Orthorhombic MgPbSn2Te4 from first principles

This crystal was modelled from MgPbSn2Te4 (P2/m) by rearranging the Sn and Pb atoms into a pattern of space group Imma.

Method
The geometry is from r2SCAN (VASP, 450 eV cutoff) under symmetry constraints. Values from PBEsol (VASP), the machine-learned potential PET-OMAD-S and GAM (VASP) follow a separate relaxation.

Computing times, on virtual CPUs of a shared Intel Xeon server
Method | k-points | One run
r2SCAN (VASP) | 4×4×4 | 4.1 min on 8 CPUs
PBEsol (VASP) | 4×4×4 | 4.4 min on 2 CPUs
GAM (VASP) | 4×4×4 | 2.6 min on 8 CPUs
mBJ (VASP) | 4×4×4 | 42 min on 1 CPU
HSE06 (VASP) | 2×2×2 | 5.7 min on 8 CPUs
PET-OMAD-S | n/a | under 1 s on 1 CPU
One run is the wall time to compute the 16-atom cell from scratch, at fixed geometry with those k-points, plus any analysis of its bands, orbitals and charges, which differs between methods.

GAM is a nonseparable gradient functional of the Minnesota family, made for molecules, including those with transition metals.

Structure
The crystal is orthorhombic (Imma). Its primitive cell in extended XYZ format, in Å:
16
Lattice="7.7467 4.4766 0.0366 7.7467 -4.4766 0.0366 -5.1376 0 -7.3308" pbc="T T T"
Mg 1.305 -2.238 -3.647
Mg 1.305 2.238 -3.647
Sn 3.873 2.238 0.018
Sn 3.873 -2.238 0.018
Sn -2.569 0 -3.665
Sn 7.747 0 0.037
Pb 5.178 0 -3.629
Pb 0 0 0
Te 10.267 0 -1.875
Te 2.512 0 -1.924
Te 0.088 0 -5.382
Te 7.844 0 -5.334
Te 3.81 -2.238 -5.403
Te 3.81 2.238 -5.403
Te 6.545 -2.238 -1.854
Te 6.545 2.238 -1.854

Mg has 6 Te at 3.06 to 3.08 Å; Sn has 6 Te at 3.16 to 3.26 Å.

Stability
At 0 K, PET-OMAD-S finds no imaginary vibration at the zone centre. In r2SCAN another ordering, of space group Cmmm, lies 22 meV/atom lower.

Properties
Property | Method and value
Formation energy (eV/atom) | r2SCAN gives −0.472, PBEsol gives −0.418, PET-OMAD-S gives −0.421, GAM gives −0.202
Volume per atom (Å³) | r2SCAN gives 31.67, PBEsol gives 30.58, PET-OMAD-S gives 30.54, GAM gives 34.95
Bulk modulus (GPa) | PET-OMAD-S gives 43

It has no band gap in r2SCAN. The hybrid PBE0 in the program VASP has no result, as it ends with partly filled bands, in which exact exchange at long range can trap a run.